LaAlPAs (P3m1)

This crystal was modelled from InAlPAs (P3m1; itself made from InP by substitution) by replacing In by La.

Structure relaxed by PBEsol in the program VASP. Also run on that structure: G0W0@PBE (VASP). Relaxed separately: the machine-learned potential MACE-MPA-0 and MS2 (GPAW).

Computing times, on virtual CPUs of a shared server
Method | k-points | One run
PBEsol (VASP) | 10×10×5 | not given
MS2 (GPAW) | 10×10×5 | 13 min on 4 CPUs
PBEsol0 (PySCF) | 6×6×3 | not given
G0W0@PBE (VASP) | 5×5×3 | not given
MACE-MPA-0 | n/a | under 1 s on 1 CPU
One run is the wall time to compute the 4-atom cell from scratch, at fixed geometry with those k-points, plus any analysis of its bands, orbitals and charges, which differs between methods.

A machine-learned potential finds that this structure, once disturbed, distorts and gains at least 171 meV per atom. The G0W0@PBE k-mesh misses a band edge, which was reached by a step of 0.38 eV along the PBEsol bands. The formation energy's elemental references include orthorhombic P.

The crystal is trigonal (P3m1). Its primitive cell in POSCAR format:
LaAlPAs
1.0
2.0716 3.5882 0
-4.1433 0 0
0 0 7.5145
Al P As La
1 1 1 1
Direct
0 0 0.4981
0.3333 0.6667 0.4088
0 0 0.8241
0.3333 0.6667 0.019

La has 3 As at 2.80 and 1 P at 2.93 Å; Al has 1 As at 2.45 and 3 P at 2.48 Å.

Band gap (eV): PBEsol gives 0.09, G0W0@PBE gives 0.64, MS2 gives 0.51
Formation energy (eV/atom): PBEsol gives −0.519, MACE-MPA-0 gives −0.561
Volume per atom (Å³): PBEsol gives 27.93, MACE-MPA-0 gives 28.40, MS2 gives 28.28
Highest TO phonon at Γ (cm⁻¹): PBEsol gives 330, MACE-MPA-0 gives 337

The hybrid PBEsol0 in the program PySCF disagrees on the band gap, giving 1.28 eV.

At 0 K, PBEsol finds no imaginary vibration at the zone centre, though local-orbital LDA in the program CP2K finds it unstable against strain.